Relaxed structures: CdZn3S2Se2

In CdZn3S2Se2, one S atom in 8 (next to 4 Zn) was replaced by N or P. All runs used one cell of 32 atoms, in which the atoms and the lattice relaxed.

N substituting for S (next to 4 Zn) in CdZn3S2Se2 (P3m1), 1 in 8, relaxed in PBE (VASP):
{"group": "P3m1", "cell": {"a": 7.909, "c": 13.335}, "sites": [["Cd", "1c", "2/3", "1/3", 0.5189], ["Cd", "3d", 0.1677, 0.3355, 0.5222], ["N", "1a", 0, 0, 0.9343], ["S", "1c", "2/3", "1/3", 0.7064], ["S", "3d", 0.0024, 0.5012, 0.9398], ["S", "3d", 0.1652, 0.3303, 0.7099], ["Se", "1b", "1/3", "2/3", 0.4212], ["Se", "1c", "2/3", "1/3", 0.1746], ["Se", "3d", 0.1647, 0.3294, 0.1698], ["Se", "3d", 0.3311, 0.1655, 0.4246], ["Zn", "1a", 0, 0, 0.7858], ["Zn", "1b", "1/3", "2/3", 0.2306], ["Zn", "1c", "2/3", "1/3", 0.9829], ["Zn", "3d", 0.0008, 0.5004, 0.7656], ["Zn", "3d", 0.1406, 0.2811, 0.9781], ["Zn", "3d", 0.3319, 0.166, 0.2385]]}

P substituting for S (next to 4 Zn) in CdZn3S2Se2 (P3m1), 1 in 8, spin-polarized, relaxed in PBE (VASP):
{"group": "P3m1", "cell": {"a": 8.005, "c": 13.441}, "sites": [["Cd", "1c", "2/3", "1/3", 0.5189], ["Cd", "3d", 0.1664, 0.3329, 0.517], ["P", "1a", 0, 0, 0.9373], ["S", "1c", "2/3", "1/3", 0.7071], ["S", "3d", 0.0014, 0.5007, 0.9376], ["S", "3d", 0.1676, 0.3351, 0.7041], ["Se", "1b", "1/3", "2/3", 0.4251], ["Se", "1c", "2/3", "1/3", 0.1746], ["Se", "3d", 0.1677, 0.3355, 0.1764], ["Se", "3d", 0.3345, 0.1673, 0.4245], ["Zn", "1a", 0, 0, 0.7658], ["Zn", "1b", "1/3", "2/3", 0.2413], ["Zn", "1c", "2/3", "1/3", 0.9866], ["Zn", "3d", 0.0025, 0.5012, 0.7617], ["Zn", "3d", 0.1621, 0.3242, 0.9879], ["Zn", "3d", 0.3329, 0.1664, 0.2385]]}
